Relaxed structures: SnGe5C2

In SnGe5C2, every Sn atom was replaced by Si or Pb. Each began in the structure of SnGe5C2, and the atoms and the lattice relaxed within its symmetry.

SnGe5C2 (P3m1), unstable to distortion according to a learned potential, relaxed in r2SCAN+rVV10 (VASP):
{"group": "P3m1", "cell": {"a": 3.819, "c": 12.485}, "sites": [["C", "1b", "1/3", "2/3", 0.9763], ["C", "1c", "2/3", "1/3", 0.0068], ["Ge", "1b", "1/3", "2/3", 0.476], ["Ge", "1b", "1/3", "2/3", 0.8186], ["Ge", "1c", "2/3", "1/3", 0.1622], ["Ge", "1c", "2/3", "1/3", 0.5492], ["Ge", "1c", "2/3", "1/3", 0.744], ["Sn", "1b", "1/3", "2/3", 0.2668]]}

SnGe5C2 (P3m1), unstable to distortion according to a learned potential, relaxed in rev-vdW-DF2 (VASP):
{"group": "P3m1", "cell": {"a": 3.85, "c": 12.605}, "sites": [["C", "1b", "1/3", "2/3", 0.9774], ["C", "1c", "2/3", "1/3", 0.005], ["Ge", "1b", "1/3", "2/3", 0.476], ["Ge", "1b", "1/3", "2/3", 0.8205], ["Ge", "1c", "2/3", "1/3", 0.1596], ["Ge", "1c", "2/3", "1/3", 0.55], ["Ge", "1c", "2/3", "1/3", 0.7451], ["Sn", "1b", "1/3", "2/3", 0.2664]]}

SnGe5C2 (P3m1), unstable to distortion according to a learned potential, relaxed in LDA (GPAW):
{"group": "P3m1", "cell": {"a": 3.771, "c": 12.433}, "sites": [["C", "1b", "1/3", "2/3", 0.9781], ["C", "1c", "2/3", "1/3", 0.0049], ["Ge", "1b", "1/3", "2/3", 0.4748], ["Ge", "1b", "1/3", "2/3", 0.8208], ["Ge", "1c", "2/3", "1/3", 0.1604], ["Ge", "1c", "2/3", "1/3", 0.5499], ["Ge", "1c", "2/3", "1/3", 0.7442], ["Sn", "1b", "1/3", "2/3", 0.2668]]}

SnGe5C2 (P3m1), unstable to distortion according to a learned potential, relaxed in optB88-vdW (SIESTA):
{"group": "P3m1", "cell": {"a": 3.922, "c": 12.737}, "sites": [["C", "1b", "1/3", "2/3", 0.9779], ["C", "1c", "2/3", "1/3", 0.0054], ["Ge", "1b", "1/3", "2/3", 0.4758], ["Ge", "1b", "1/3", "2/3", 0.8201], ["Ge", "1c", "2/3", "1/3", 0.1607], ["Ge", "1c", "2/3", "1/3", 0.5493], ["Ge", "1c", "2/3", "1/3", 0.7456], ["Sn", "1b", "1/3", "2/3", 0.2652]]}

SiGe5C2 (P3m1), unstable to distortion according to a learned potential, relaxed in r2SCAN+rVV10 (VASP):
{"group": "P3m1", "cell": {"a": 3.721, "c": 12.062}, "sites": [["C", "1b", "1/3", "2/3", 0.9836], ["C", "1c", "2/3", "1/3", 0.0204], ["Ge", "1b", "1/3", "2/3", 0.4558], ["Ge", "1b", "1/3", "2/3", 0.8211], ["Ge", "1c", "2/3", "1/3", 0.1839], ["Ge", "1c", "2/3", "1/3", 0.5382], ["Ge", "1c", "2/3", "1/3", 0.7378], ["Si", "1b", "1/3", "2/3", 0.2593]]}

SiGe5C2 (P3m1), unstable to distortion according to a learned potential, relaxed in rev-vdW-DF2 (VASP):
{"group": "P3m1", "cell": {"a": 3.748, "c": 12.159}, "sites": [["C", "1b", "1/3", "2/3", 0.985], ["C", "1c", "2/3", "1/3", 0.0198], ["Ge", "1b", "1/3", "2/3", 0.4546], ["Ge", "1b", "1/3", "2/3", 0.8231], ["Ge", "1c", "2/3", "1/3", 0.1827], ["Ge", "1c", "2/3", "1/3", 0.5382], ["Ge", "1c", "2/3", "1/3", 0.7384], ["Si", "1b", "1/3", "2/3", 0.2582]]}

SiGe5C2 (P3m1), unstable to distortion according to a learned potential, relaxed in LDA (GPAW):
{"group": "P3m1", "cell": {"a": 3.682, "c": 12.04}, "sites": [["C", "1b", "1/3", "2/3", 0.9855], ["C", "1c", "2/3", "1/3", 0.0186], ["Ge", "1b", "1/3", "2/3", 0.4548], ["Ge", "1b", "1/3", "2/3", 0.8236], ["Ge", "1c", "2/3", "1/3", 0.1814], ["Ge", "1c", "2/3", "1/3", 0.5391], ["Ge", "1c", "2/3", "1/3", 0.7381], ["Si", "1b", "1/3", "2/3", 0.2589]]}

SiGe5C2 (P3m1), unstable to distortion according to a learned potential, relaxed in optB88-vdW (SIESTA):
{"group": "P3m1", "cell": {"a": 3.805, "c": 12.298}, "sites": [["C", "1b", "1/3", "2/3", 0.985], ["C", "1c", "2/3", "1/3", 0.0199], ["Ge", "1b", "1/3", "2/3", 0.4549], ["Ge", "1b", "1/3", "2/3", 0.8224], ["Ge", "1c", "2/3", "1/3", 0.1836], ["Ge", "1c", "2/3", "1/3", 0.5376], ["Ge", "1c", "2/3", "1/3", 0.7389], ["Si", "1b", "1/3", "2/3", 0.2578]]}

PbGe5C2 (P3m1), unstable to distortion according to a learned potential, relaxed in r2SCAN+rVV10 (VASP):
{"group": "P3m1", "cell": {"a": 3.84, "c": 12.649}, "sites": [["C", "1b", "1/3", "2/3", 0.9753], ["C", "1c", "2/3", "1/3", 0.9988], ["Ge", "1b", "1/3", "2/3", 0.4837], ["Ge", "1b", "1/3", "2/3", 0.8196], ["Ge", "1c", "2/3", "1/3", 0.1506], ["Ge", "1c", "2/3", "1/3", 0.5545], ["Ge", "1c", "2/3", "1/3", 0.7475], ["Pb", "1b", "1/3", "2/3", 0.27]]}

PbGe5C2 (P3m1), unstable to distortion according to a learned potential, relaxed in rev-vdW-DF2 (VASP):
{"group": "P3m1", "cell": {"a": 3.866, "c": 12.845}, "sites": [["C", "1b", "1/3", "2/3", 0.9774], ["C", "1c", "2/3", "1/3", 0.9926], ["Ge", "1b", "1/3", "2/3", 0.4862], ["Ge", "1b", "1/3", "2/3", 0.8233], ["Ge", "1c", "2/3", "1/3", 0.1419], ["Ge", "1c", "2/3", "1/3", 0.5577], ["Ge", "1c", "2/3", "1/3", 0.7502], ["Pb", "1b", "1/3", "2/3", 0.2706]]}

PbGe5C2 (P3m1), unstable to distortion according to a learned potential, relaxed in LDA (GPAW):
{"group": "P3m1", "cell": {"a": 3.791, "c": 12.594}, "sites": [["C", "1b", "1/3", "2/3", 0.9776], ["C", "1c", "2/3", "1/3", 0.9962], ["Ge", "1b", "1/3", "2/3", 0.4825], ["Ge", "1b", "1/3", "2/3", 0.8222], ["Ge", "1c", "2/3", "1/3", 0.1481], ["Ge", "1c", "2/3", "1/3", 0.5553], ["Ge", "1c", "2/3", "1/3", 0.7481], ["Pb", "1b", "1/3", "2/3", 0.27]]}

PbGe5C2 (P3m1), unstable to distortion according to a learned potential, relaxed in optB88-vdW (SIESTA):
{"group": "P3m1", "cell": {"a": 3.934, "c": 13.03}, "sites": [["C", "1b", "1/3", "2/3", 0.9769], ["C", "1c", "2/3", "1/3", 0.9938], ["Ge", "1b", "1/3", "2/3", 0.486], ["Ge", "1b", "1/3", "2/3", 0.8224], ["Ge", "1c", "2/3", "1/3", 0.1434], ["Ge", "1c", "2/3", "1/3", 0.5572], ["Ge", "1c", "2/3", "1/3", 0.7504], ["Pb", "1b", "1/3", "2/3", 0.27]]}
